Computed properties of HfZr5As8 (I-4)

This crystal was derived from Hf3N4 (I-43d) by replacing N by As, then replacing 83.3% of the Hf by Zr in an ordered pattern.

We optimised the atoms and lattice with plane-wave r2SCAN, keeping the symmetry. For comparison we relaxed it with the hybrid HSE06, PBEsol and the machine-learned potential PET-OMAD-S.

Computing times, on virtual CPUs of a shared AMD EPYC server
Method | k-points | One run
r2SCAN | 6×6×6 | 2.3 min on 1 CPU
PBEsol | 6×6×6 | 88 s on 1 CPU
r2SCAN+SOC | 6×6×6 | 1.9 min on 4 CPUs
HSE06 | 6×6×6 | 75 s on 16 CPUs
PET-OMAD-S | n/a | under 1 s on 1 CPU
One run is the wall time to compute the 14-atom cell from scratch, at fixed geometry with those k-points, plus any analysis of its bands, orbitals and charges, which differs between methods.

HSE06 tends to make a metal's bands too wide and its moments too large, so a GGA is often nearer to measurement. The density of states is a broadened average over interpolated bands, and can be 20% or more from the value at the Fermi level itself.

The crystal is tetragonal (I-4). Its primitive cell in POSCAR format:
HfZr5As8
1.0
-4.0791 4.0769 4.0769
4.0791 -4.0769 4.0769
4.0791 4.0769 -4.0769
As Zr Hf
8 5 1
Direct
0.1574 0.4988 0.9992
0.0004 0.6586 0.5012
0.3426 0.3418 0.3414
0.4996 0.0008 0.6582
0.0013 0.1576 0.5029
0.6547 0.4971 0.9984
0.4987 0.0016 0.1563
0.8453 0.8437 0.8424
0.3764 0.626 0.7498
0.6238 0.7504 0.374
0.1236 0.8734 0.2496
0.8762 0.2502 0.1266
0.75 0.375 0.625
0.25 0.125 0.875

Property | r2SCAN | HSE06 | PBEsol | PET-OMAD-S
Formation energy (eV/atom) | −1.054 | −1.073 | −0.983 | −0.965
Volume per atom (Å³) | 19.37 | 19.13 | 18.75 | 18.86
Bulk modulus (GPa) | n/a | n/a | 127 | 122
Density of states within 0.4 eV of E_F (states/eV per atom) | 0.20 | 0.14 | 0.26 | n/a
Shear modulus (GPa) | n/a | n/a | 70 | 61
Debye temperature from elasticity (K) | n/a | n/a | 374 | 350

It has no band gap in r2SCAN, and the states at the Fermi level are mainly As p and Zr d. It has none in HSE06 either.

At 0 K, r2SCAN finds no imaginary vibration at the zone centre.